Relaxed structures: In3AlP4

One point defect at a time was put into In3AlP4: P-on-In antisite (site 1 of 2); O interstitial. The perfect cell has 32 atoms. Its lattice was held, and the atoms relaxed.

A neutral P-on-In antisite (site 1 of 2) in In3AlP4 (P-4m2), 32-atom cell, relaxed in PBEsol (VASP):
{"group": "I-4m2", "cell": {"a": 8.166, "c": 23.059}, "sites": [["Al", "2c", 0, 0.5, 0.25], ["Al", "2d", 0, 0.5, 0.75], ["Al", "4e", 0, 0, 0.2512], ["In", "2b", 0, 0, 0.5], ["In", "4f", 0, 0.5, 0.0004], ["In", "16j", 0.2473, 0.2483, 0.8712], ["P", "2a", 0, 0, 0], ["P", "8i", 0, 0.2396, 0.939], ["P", "8i", 0, 0.2488, 0.1955], ["P", "8i", 0, 0.2497, 0.435], ["P", "8i", 0, 0.2519, 0.6942]]}

A neutral O interstitial in In3AlP4 (P-4m2), 32-atom cell, relaxed in PBEsol (VASP):
33
Lattice="0 8.1663 0 -8.1663 0 0 4.0832 4.0832 11.5294" pbc="T T T"
In -0.026 4.07 0.016
In -4.08 8.152 0.03
In -4.06 4.067 0.083
P -6.202 8.15 1.399
P -6.157 4.069 1.497
P -2.047 8.153 1.528
P -2.029 4.068 1.557
In -6.255 1.979 2.917
In -6.252 6.156 2.92
In -2.096 2.029 3.035
In -2.096 6.108 3.034
P -4.227 1.961 4.401
P -4.224 6.176 4.404
P -0.045 2.038 4.533
P -0.045 6.1 4.533
Al -4.265 4.067 5.503
Al -4.168 8.153 5.742
Al 0.23 4.07 5.802
Al -0.051 8.153 5.769
O -2.628 4.059 6.043
P -2.108 8.155 7.012
P 1.983 8.153 7.023
P 2.181 4.07 7.09
P -1.601 4.068 7.275
In 2.045 6.144 8.547
In 2.046 10.163 8.546
In -1.995 6.179 8.619
In -1.99 10.127 8.623
P -4.089 6.134 10.03
P -4.088 10.171 10.029
P 0.046 6.134 10.097
P 0.051 10.168 10.1
In 4.006 4.069 11.474
